Crystal record: PrCo8As5 (Pmmn)

The starting structure is that of PrCo8P5 (Pmmn), with P replaced by As.

Method
VASP relaxed the atoms and the lattice in PBE, with PBE PAW potentials (Co, As, Pr_3), a 520 eV cutoff, Gaussian smearing of 0.1 eV and 7×3×3 k-points along the computed cell's own vectors. The spins are collinear and spin–orbit coupling is left out, so no moment has an orbital part. An atom's moment is the part within a sphere round it, so the atoms' moments needn't add up to the cell's. In a test, such moments on V to Ni lay typically 0.2 to 0.4 μB from measured ordered moments. In a test, a search of spin orders like the one below ended with antiparallel spins for three in four known antiferromagnets, and with parallel ones for seven in eight ferromagnets.

Computing times, on virtual CPUs of a shared server
Method | k-points | Work | Runs | Total CPU time
PBE (VASP) | 7×3×3 | 1 cell of 28 atoms, relaxed | 7 | 8.5 h
A total includes any relaxation, mostly from another method's geometry, and further runs for band edges, spin states, other properties or references, whose cells and meshes can differ.

The 4f electrons of Pr are frozen in the core, as in Pr³⁺, so no computed moment includes theirs. By Hund's rules the free ion has 3.2 μB, from spin and orbit together, and a crystal's field can lower that. The PBE formation energy is against the pure elements, each relaxed by the same method, and has no fitted corrections. In a test on known compounds, such values lay typically 0.05 eV per atom from measured enthalpies, and over 0.18 in one case of ten. It doesn't show whether the crystal is stable against other compounds.

Structure
The crystal is orthorhombic (Pmmn). Its 28-atom cell in extended XYZ format, in Å:
28
Lattice="3.7011 0 0 0 10.8971 0 0 0 9.6759" pbc="T T T"
Co 1.851 7.283 4.639
Co 1.851 3.614 4.639
Co 0 9.062 5.037
Co 0 1.835 5.037
Co 1.851 8.121 8.583
Co 1.851 2.776 8.583
Co 0 8.224 1.093
Co 0 2.673 1.093
Co 1.851 9.354 2.989
Co 1.851 1.543 2.989
Co 0 6.991 6.687
Co 0 3.906 6.687
Co 1.851 5.449 8.249
Co 0 0 1.427
Co 0 5.449 4.404
Co 1.851 0 5.271
As 1.851 9.554 0.65
As 1.851 1.343 0.65
As 0 6.791 9.026
As 0 4.106 9.026
As 1.851 8.826 6.414
As 1.851 2.071 6.414
As 0 7.52 3.262
As 0 3.377 3.262
As 1.851 5.449 5.966
As 0 0 3.71
Pr 1.851 5.449 1.749
Pr 0 0 7.927

Spin moments in μB, without the 4f electrons of Pr, in the same order of atoms:
PBE: −0.15 0.15 0.15 −0.15 −0.24 0.24 0.24 −0.24 0.94 −0.94 −0.94 0.94 0.00 0.00 0.00 0.00 0.00 0.00 0.00 0.00 0.00 0.00 0.00 0.00 0.00 0.00 0.00 0.00

Results
Property | Method and value
Net spin moment of the 28-atom cell, without the 4f electrons of Pr | PBE gives 0.00 μB
Formation energy | PBE gives −0.355 eV/atom
Volume | PBE gives 13.94 Å³ per atom

In PBE the state given has antiparallel spins that cancel, and no gap or one of under 0.1 eV. Its spins started with sizes of 2.5 μB on some of the Co. The crystal was first relaxed from a start with parallel spins, and two other patterns of signs were then tried at that geometry. The lower lay 2 meV per atom of Co below the first state, so it was relaxed in its turn and is the one given. The first had parallel spins, with a net moment of 5.51 μB for this cell. So small a difference leaves the true order open. The relaxation kept the symmetry of the atoms and their starting spins. Any distortions of under 0.02 Å were then averaged out.